Relaxed structures: CuAuSn8

In CuAuSn8, every Au atom was replaced by Ni or In. Each began in the structure of CuAuSn8, and the atoms and the lattice relaxed within its symmetry.

CuNiSn8 (C222), relaxed in r2SCAN (VASP):
{"group": "C222", "cell": {"a": 6.308, "b": 11.701, "c": 6.327}, "sites": [["Cu", "2a", 0, 0, 0], ["Ni", "2c", 0, 0.5, 0.5], ["Sn", "8l", 0.1743, 0.374, 0.183], ["Sn", "8l", 0.1841, 0.1245, 0.6743]]}

InCuSn8 (C222), unstable to distortion according to a learned potential, relaxed in PBEsol (GPAW):
{"group": "C222", "cell": {"a": 6.531, "b": 11.837, "c": 6.549}, "sites": [["Cu", "2a", 0, 0, 0], ["In", "2c", 0, 0.5, 0.5], ["Sn", "8l", 0.1395, 0.1371, 0.6871], ["Sn", "8l", 0.1809, 0.3709, 0.1465]]}

InCuSn8 (C222), held on the lattice of CuAuSn8, relaxed in r2SCAN (VASP):
{"group": "C222", "cell": {"a": 6.408, "b": 11.998, "c": 6.435}, "sites": [["Cu", "2a", 0, 0, 0], ["In", "2c", 0, 0.5, 0.5], ["Sn", "8l", 0.1432, 0.139, 0.6865], ["Sn", "8l", 0.1833, 0.3684, 0.1472]]}

InCuSn8 (C222), held on the lattice of CuAuSn8, relaxed in PBEsol (GPAW):
{"group": "C222", "cell": {"a": 6.433, "b": 11.595, "c": 6.446}, "sites": [["Cu", "2a", 0, 0, 0], ["In", "2c", 0, 0.5, 0.5], ["Sn", "8l", 0.1386, 0.1379, 0.6858], ["Sn", "8l", 0.1783, 0.3704, 0.1479]]}
